Relaxed structures: Rb2PdAgF6

One point defect at a time was put into Rb2PdAgF6: F vacancy (site 1 of 2); F vacancy (site 2 of 2); Ag interstitial. The perfect cell has 30 atoms. Its lattice was held, and the atoms relaxed.

A neutral F vacancy (site 1 of 2) in Rb2PdAgF6 (I4/mmm), 30-atom cell, relaxed in PBEsol:
{"group": "Fmm2", "cell": {"a": 8.642, "b": 26.016, "c": 8.642}, "sites": [["Ag", "4a", 0, 0, 0.0207], ["Ag", "8c", 0, 0.1668, 0.5021], ["F", "4a", 0, 0, 0.7613], ["F", "8c", 0, 0.0763, 0.4681], ["F", "8c", 0, 0.0868, 0.0227], ["F", "8c", 0, 0.1626, 0.7715], ["F", "8c", 0, 0.1702, 0.2387], ["F", "8c", 0, 0.2439, 0.9975], ["F", "8d", 0.229, 0, 0.4744], ["F", "16e", 0.2458, 0.1663, 0.0056], ["Pd", "4a", 0, 0, 0.4677], ["Pd", "8c", 0, 0.1658, 0.0068], ["Rb", "8b", 0.25, 0.25, 0.2537], ["Rb", "16e", 0.2319, 0.0819, 0.748]]}

A neutral F vacancy (site 2 of 2) in Rb2PdAgF6 (I4/mmm), 30-atom cell, relaxed in PBEsol:
29
Lattice="-4.3208 4.3208 0 -4.3208 -4.3208 0 0 -4.3208 13.0078" pbc="T T T"
Ag -4.321 -4.321 0.117
F -4.321 -2.108 0.088
F -6.429 0 0.088
Pd -4.321 0 0.054
F -2.213 0 0.088
F -4.321 2.108 0.088
Rb -6.481 -2.16 2.135
Rb -2.16 -2.16 2.135
F -4.321 0 2.092
Pd -4.321 -4.321 4.083
F -4.321 -2.339 4.091
F -6.66 0 4.091
F -1.982 0 4.091
F -4.321 2.339 4.091
Ag -4.321 0 4.324
Rb -6.481 -2.16 6.5
Rb -2.16 -2.16 6.5
F -4.321 0 6.546
F -4.321 -4.321 6.628
F -4.321 -6.64 8.731
F -6.64 -4.321 8.731
F -2.001 -4.321 8.731
F -4.321 -2.001 8.731
Pd -4.321 0 8.716
Ag -4.321 -4.321 8.765
F -4.321 0 10.821
Rb -6.481 -2.16 10.911
Rb -2.16 -2.16 10.911
F -4.321 -4.321 10.992

A neutral Ag interstitial in Rb2PdAgF6 (I4/mmm), 30-atom cell, relaxed in PBEsol:
31
Lattice="-4.3208 4.3208 0 -4.3208 -4.3208 0 0 -4.3208 13.0078" pbc="T T T"
Ag -4.376 4.203 0.048
Rb -6.516 -2.232 1.431
F -4.67 -0.209 1.839
Rb -2.294 -2.372 2.032
F -8.101 -0.463 2.435
F -2.387 0.082 3.066
Ag -5.57 -3.008 4.227
F -1.011 -1.858 4.3
Pd -3.752 -5.069 4.406
Ag -4.113 0.441 4.445
F -6.438 0.261 4.575
F -4.277 -1.77 5.174
F -4.011 -4.984 6.374
Rb -2.1 -2.197 6.714
F -4.062 0.311 6.841
Rb -6.266 -2.116 7.084
Ag -4.186 -4.313 8.67
F -4.128 -2.051 8.719
F -6.374 -4.311 8.84
F -1.985 -4.263 8.754
Pd -4.177 0.048 8.783
F -4.205 -6.534 8.952
F -4.3 -0.142 10.722
Rb -2.111 -2.204 10.767
Rb -6.433 -2.19 10.905
F -4.185 -4.318 10.985
F -6.468 -4.385 12.724
F -4.316 -6.558 12.822
Pd -4.389 -4.431 12.919
F -4.454 -2.318 12.947
F -2.292 -4.507 12.971
